Relaxed structures: CdSnF6

In CdSnF6, every Sn atom was replaced by Pd or Pt. Each began in the structure of CdSnF6, and the atoms and the lattice relaxed within its symmetry.

CdSnF6 (R-3), relaxed in PBEsol (Quantum ESPRESSO):
{"group": "R-3", "cell": {"a": 5.371, "c": 14.747}, "sites": [["Cd", "3b", 0, 0, 0.5], ["F", "18f", 0.0219, 0.6436, 0.7447], ["Sn", "3a", 0, 0, 0]]}

CdSnF6 (R-3), relaxed in PBE (CP2K):
{"group": "R-3", "cell": {"a": 5.616, "c": 14.816}, "sites": [["Cd", "3b", 0, 0, 0.5], ["F", "18f", 0.0225, 0.3982, 0.745], ["Sn", "3a", 0, 0, 0]]}

CdPdF6 (R-3), relaxed in PBE (CP2K):
{"group": "R-3", "cell": {"a": 5.32, "c": 14.547}, "sites": [["Cd", "3b", 0, 0, 0.5], ["F", "18f", 0.0034, 0.3, 0.0777], ["Pd", "3a", 0, 0, 0]]}

CdPtF6 (R-3), relaxed in PBEsol (Quantum ESPRESSO):
{"group": "R-3", "cell": {"a": 5.133, "c": 14.577}, "sites": [["Cd", "3b", 0, 0, 0.5], ["F", "18f", 0.0106, 0.3117, 0.9217], ["Pt", "3a", 0, 0, 0]]}

CdPtF6 (R-3), relaxed in PBE (CP2K):
{"group": "R-3", "cell": {"a": 5.348, "c": 14.685}, "sites": [["Cd", "3b", 0, 0, 0.5], ["F", "18f", 0.0053, 0.7032, 0.0779], ["Pt", "3a", 0, 0, 0]]}

CdPdF6 (R-3), held on the lattice of CdSnF6, relaxed in PBEsol (Quantum ESPRESSO):
{"group": "R-3", "cell": {"a": 5.372, "c": 14.745}, "sites": [["Cd", "3b", 0, 0, 0.5], ["F", "18f", 0.0277, 0.6365, 0.7435], ["Pd", "3a", 0, 0, 0]]}

CdPdF6 (R-3), held on the lattice of CdSnF6, relaxed in PBE (CP2K):
{"group": "R-3", "cell": {"a": 5.618, "c": 14.826}, "sites": [["Cd", "3b", 0, 0, 0.5], ["F", "18f", 0.0284, 0.4106, 0.7433], ["Pd", "3a", 0, 0, 0]]}
